Computed properties of MoZr3STe7 (P3m1)

MoZr3STe7 was built from HfZr3STe7 (P3m1; itself made from ZrTe2 by substitution) by replacing Hf by Mo.

Our DFT code relaxed the cell in r2SCAN+rVV10, with our DFT code's soft PAW datasets, plane waves to 500 eV, Gaussian smearing of 0.1 eV. That geometry also served for the hybrid HSE06 (our DFT code). A copy was also relaxed with rVV10 (our DFT code).

Computing times, on virtual CPUs of a shared AMD EPYC server
Method | k-points | One run
r2SCAN+rVV10 (our DFT code) | 9×9×1 | 75 s on 2 CPUs
rVV10 (our DFT code) | 9×9×1 | 48 s on 1 CPU
r2SCAN (GPAW) | 9×9×1 | not given
HSE06 (our DFT code) | 9×9×1 | 4.7 min on 6 CPUs
One run is the wall time to compute the 12-atom cell from scratch, at fixed geometry with those k-points, plus any analysis of its bands, orbitals and charges, which differs between methods.

A machine-learned potential finds that this structure, once disturbed, distorts and gains at least 44 meV per atom. The formation energy's elemental references include the S8 molecule. HSE06 tends to make a metal's bands too wide and its moments too large, so a GGA is often nearer to measurement. The density of states is a broadened average over interpolated bands, and can be 20% or more from the value at the Fermi level itself.

The crystal is trigonal, P3m1 (No. 156), with a = 3.840 Å, c = 26.569 Å. Its sites are S 1c (2/3, 1/3, 0.6936); Zr 1a (0, 0, 0.2473), 1a (0, 0, 0.5060), 1a (0, 0, 0.7421); Te 1c (2/3, 1/3, 0.1780), 1b (1/3, 2/3, 0.0600), 1c (2/3, 1/3, 0.4368), 1b (1/3, 2/3, 0.3164), 1b (1/3, 2/3, 0.5754), 1c (2/3, 1/3, 0.9341), 1b (1/3, 2/3, 0.8133); Mo 1a (0, 0, 0.9971).

At 0 K, r2SCAN+rVV10 finds no imaginary vibration at the zone centre.

Property | r2SCAN+rVV10 | HSE06 | rVV10
Formation energy (eV/atom) | −0.884 | n/a | −0.711
Volume per atom (Å³) | 28.27 | n/a | 28.88
Bulk modulus (GPa) | n/a | n/a | 32
Density of states within 0.4 eV of E_F (states/eV per atom) | 0.43 | 0.28 | 0.54
Shear modulus (GPa) | n/a | n/a | 20

It has no band gap in r2SCAN+rVV10, and the states at the Fermi level are mainly Zr d, Mo d and Te p. It has none in HSE06 either.